Relaxed structures: Cd4HgZnTe6

One point defect at a time was put into Cd4HgZnTe6: Te-on-Cd antisite (site 1 of 2); Hg-on-Te antisite (next to 3 Cd and 1 Zn); Te interstitial. The perfect cell has 24 atoms. Its lattice was held, and the atoms relaxed.

Cd4HgZnTe6 (R3), relaxed in HSE06:
{"group": "R3", "cell": {"a": 7.939, "c": 22.564}, "sites": [["Cd", "3a", 0, 0, 0.0021], ["Cd", "9b", 0.0051, 0.3344, 0.5004], ["Hg", "3a", 0, 0, 0.3305], ["Te", "3a", 0, 0, 0.1276], ["Te", "3a", 0, 0, 0.4564], ["Te", "3a", 0, 0, 0.7861], ["Te", "9b", 0.0029, 0.32, 0.6265], ["Zn", "3a", 0, 0, 0.6667]]}

A neutral Te-on-Cd antisite (site 1 of 2) in Cd4HgZnTe6 (R3), 24-atom cell, relaxed in HSE06:
24
Lattice="-3.9695 -6.8754 0 3.9695 -6.8754 0 -3.9695 -2.2918 15.0428" pbc="T T T"
Cd -3.811 -6.714 0.121
Te 0.156 -4.829 2.503
Te -0.051 -9.206 2.756
Te -3.969 -7.032 2.85
Cd -1.227 -11.581 3.679
Cd -1.384 -6.803 3.75
Te -1.704 -3.143 4.144
Te -1.362 -11.24 6.533
Te -1.278 -6.894 6.595
Te -1.535 -2.176 6.9
Hg -3.967 -6.651 7.43
Cd -4.007 -11.412 7.588
Zn -0.146 -9.111 7.6
Te -0.063 -9.135 10.261
Te -3.982 -6.821 10.281
Te -3.963 -11.434 10.399
Cd -5.336 -9.11 11.209
Cd -1.301 -11.437 11.336
Cd -1.36 -6.855 11.294
Te -5.16 -9.023 14.049
Te -1.331 -6.812 14.117
Te -5.071 -4.573 14.148
Hg -3.803 -11.384 14.873
Zn -3.887 -6.843 14.901

A neutral Te-on-Cd antisite (site 1 of 2) in Cd4HgZnTe6 (R3), 24-atom cell, relaxed in PBEsol:
24
Lattice="-3.9215 -6.7923 0 3.9215 -6.7923 0 -3.9215 -2.2641 14.8989" pbc="T T T"
Cd -3.765 -6.608 0.14
Te 0.183 -4.818 2.438
Te -0.087 -9.045 2.75
Te -3.999 -7.032 2.839
Cd -1.18 -11.44 3.627
Cd -1.45 -6.651 3.731
Te -1.674 -3.173 4.097
Te -1.327 -11.095 6.448
Te -1.226 -6.812 6.529
Te -1.491 -2.156 6.834
Hg -3.893 -6.567 7.356
Cd -3.93 -11.272 7.518
Zn -0.121 -9.009 7.509
Te -0.067 -9.035 10.14
Te -3.935 -6.751 10.183
Te -3.916 -11.306 10.304
Cd -5.284 -9.011 11.105
Cd -1.286 -11.305 11.232
Cd -1.343 -6.788 11.195
Te -5.106 -8.89 13.913
Te -1.318 -6.714 13.989
Te -5.003 -4.487 14.013
Zn -3.848 -6.731 14.73
Hg -3.758 -11.222 14.79

A neutral Te-on-Cd antisite (site 1 of 2) in Cd4HgZnTe6 (R3), 24-atom cell, relaxed in r2SCAN:
24
Lattice="-3.962 -6.8623 0 3.962 -6.8623 0 -3.962 -2.2874 15.0491" pbc="T T T"
Cd -3.798 -6.687 0.141
Te 0.173 -4.835 2.481
Te -0.046 -9.177 2.752
Te -3.975 -7.047 2.866
Cd -1.209 -11.557 3.672
Cd -1.388 -6.78 3.753
Te -1.698 -3.171 4.166
Te -1.37 -11.191 6.526
Te -1.254 -6.886 6.596
Te -1.54 -2.169 6.922
Hg -3.951 -6.614 7.406
Cd -4.001 -11.387 7.608
Zn -0.147 -9.094 7.606
Te -0.077 -9.126 10.254
Te -3.98 -6.816 10.27
Te -3.962 -11.422 10.418
Cd -5.34 -9.095 11.209
Cd -1.299 -11.428 11.347
Cd -1.371 -6.855 11.306
Te -5.153 -8.985 14.047
Te -1.338 -6.801 14.126
Te -5.038 -4.56 14.155
Hg -3.787 -11.351 14.871
Zn -3.881 -6.825 14.903

A neutral Hg-on-Te antisite (next to 3 Cd and 1 Zn) in Cd4HgZnTe6 (R3), 24-atom cell, relaxed in HSE06:
24
Lattice="-3.9695 -6.8754 0 3.9695 -6.8754 0 -3.9695 -2.2918 15.0428" pbc="T T T"
Zn 0.032 -4.551 0.015
Cd -0.015 -0.037 0.066
Te -0.001 -4.521 2.705
Te -0.038 -9.136 2.827
Te -4.048 -6.819 2.887
Cd -1.353 -6.79 3.674
Cd -1.358 -2.289 3.802
Cd -1.384 -11.39 3.85
Te -1.414 -6.699 6.517
Te -1.365 -11.225 6.686
Te -1.514 -2.172 6.654
Zn -0.161 -8.885 7.187
Cd -4.061 -11.322 7.69
Hg -4.049 -6.737 7.652
Hg -0.045 -9.086 9.813
Te -4.085 -7.263 10.404
Te -3.592 -11.583 10.456
Cd -1.449 -6.701 11.152
Cd -5.715 -10.015 11.547
Cd -4.268 -4.641 11.552
Te -1.443 -6.933 14.049
Te -1.296 -11.575 14.216
Te -5.258 -9.059 14.209
Hg -4.072 -11.503 15.026

A neutral Hg-on-Te antisite (next to 3 Cd and 1 Zn) in Cd4HgZnTe6 (R3), 24-atom cell, relaxed in PBEsol:
24
Lattice="-3.9215 -6.7923 0 3.9215 -6.7923 0 -3.9215 -2.2641 14.8989" pbc="T T T"
Cd 3.894 -6.81 0.08
Te -0.001 -4.461 2.659
Te -0.038 -9.023 2.78
Te -4.005 -6.737 2.879
Cd -1.329 -6.706 3.644
Cd -1.371 -11.238 3.827
Cd -1.352 -2.273 3.783
Te -1.387 -6.618 6.467
Te -1.346 -11.082 6.642
Te -1.508 -2.166 6.613
Zn -0.163 -8.779 7.16
Hg -4.002 -6.668 7.585
Cd -4.005 -11.192 7.656
Hg -0.054 -8.966 9.755
Te -4.067 -7.214 10.323
Te -3.496 -11.456 10.39
Cd -1.408 -6.679 11.016
Cd -5.633 -9.884 11.388
Cd -4.191 -4.586 11.401
Te -1.441 -6.847 13.897
Te -1.277 -11.415 14.047
Te -5.216 -8.916 14.041
Hg -4.029 -11.341 14.843
Zn -3.899 -6.745 14.893

A neutral Hg-on-Te antisite (next to 3 Cd and 1 Zn) in Cd4HgZnTe6 (R3), 24-atom cell, relaxed in r2SCAN:
24
Lattice="-3.962 -6.8623 0 3.962 -6.8623 0 -3.962 -2.2874 15.0491" pbc="T T T"
Zn 0.029 -4.54 0.004
Cd -0.017 -0.041 0.083
Te 0.003 -4.51 2.687
Te -0.035 -9.119 2.814
Te -4.043 -6.807 2.906
Cd -1.341 -6.777 3.674
Cd -1.36 -2.296 3.816
Cd -1.383 -11.357 3.861
Te -1.396 -6.688 6.523
Te -1.364 -11.181 6.7
Te -1.527 -2.172 6.672
Zn -0.162 -8.863 7.216
Cd -4.055 -11.297 7.72
Hg -4.037 -6.714 7.669
Hg -0.055 -9.058 9.82
Te -4.088 -7.26 10.421
Te -3.572 -11.568 10.481
Cd -1.422 -6.741 11.135
Cd -5.72 -9.989 11.527
Cd -4.238 -4.614 11.535
Te -1.453 -6.938 14.044
Te -1.285 -11.557 14.205
Te -5.256 -9.022 14.199
Hg -4.075 -11.48 15.002

A neutral Te interstitial in Cd4HgZnTe6 (R3), 24-atom cell, relaxed in HSE06:
25
Lattice="-3.9695 -6.8754 0 3.9695 -6.8754 0 -3.9695 -2.2918 15.0428" pbc="T T T"
Cd -3.946 -6.948 0.066
Te -0.299 -4.68 2.506
Te -0.055 -9.256 2.744
Te -4.01 -6.997 2.88
Cd -1.594 -11.594 3.279
Cd -1.324 -6.978 3.822
Cd -1.417 -2.414 3.81
Te -2.157 -10.593 5.863
Te -3.595 -4.547 6.367
Te -5.07 -8.974 6.642
Te -0.881 -7.127 6.631
Cd -0.078 -4.667 7.647
Zn 0.474 -9.136 7.693
Hg -3.498 -7.002 7.691
Te 0.106 -9.163 10.288
Te -3.875 -11.508 10.415
Te -3.831 -6.926 10.436
Cd -1.186 -11.468 11.236
Cd -5.221 -9.208 11.305
Cd -1.205 -6.925 11.427
Te -1.23 -11.569 14.057
Te -5.257 -9.139 14.102
Te -1.417 -6.932 14.226
Zn -4.031 -6.927 14.908
Hg -3.891 -11.46 14.995

A neutral Te interstitial in Cd4HgZnTe6 (R3), 24-atom cell, relaxed in PBEsol:
25
Lattice="-3.9215 -6.7923 0 3.9215 -6.7923 0 -3.9215 -2.2641 14.8989" pbc="T T T"
Cd -3.906 -6.853 0.116
Te -0.337 -4.625 2.472
Te -0.099 -9.148 2.711
Te -4.007 -6.913 2.899
Cd -1.633 -11.442 3.303
Cd -1.338 -6.89 3.795
Cd -1.452 -2.411 3.797
Te -2.107 -10.368 5.872
Te -3.438 -4.504 6.146
Te -4.915 -8.836 6.573
Te -0.767 -7.052 6.551
Zn 0.526 -9.103 7.569
Hg -3.361 -6.84 7.63
Cd -0.045 -4.615 7.609
Te 0.068 -9.078 10.122
Te -3.813 -6.859 10.333
Te -3.853 -11.388 10.35
Cd -1.183 -11.336 11.145
Cd -5.216 -9.114 11.187
Cd -1.215 -6.88 11.32
Te -1.207 -11.416 13.934
Te -5.22 -9.009 13.959
Te -1.415 -6.858 14.094
Hg -3.858 -11.315 14.831
Zn -3.987 -6.84 14.758

A neutral Te interstitial in Cd4HgZnTe6 (R3), 24-atom cell, relaxed in r2SCAN:
25
Lattice="-3.962 -6.8623 0 3.962 -6.8623 0 -3.962 -2.2874 15.0491" pbc="T T T"
Cd -3.943 -6.935 0.088
Te -0.32 -4.668 2.489
Te -0.068 -9.236 2.735
Te -4.017 -6.995 2.897
Cd -1.611 -11.574 3.274
Cd -1.329 -6.96 3.828
Cd -1.439 -2.424 3.837
Te -2.151 -10.578 5.869
Te -3.556 -4.534 6.343
Te -0.816 -7.116 6.625
Te -5.032 -8.924 6.657
Zn 0.502 -9.137 7.682
Hg -3.415 -6.975 7.713
Cd -0.075 -4.642 7.67
Te 0.084 -9.147 10.257
Te -3.885 -11.495 10.435
Te -3.837 -6.919 10.445
Cd -1.19 -11.443 11.236
Cd -5.242 -9.196 11.304
Cd -1.218 -6.928 11.448
Te -1.214 -11.549 14.055
Te -5.261 -9.106 14.099
Te -1.431 -6.926 14.243
Zn -4.032 -6.915 14.909
Hg -3.877 -11.428 14.988
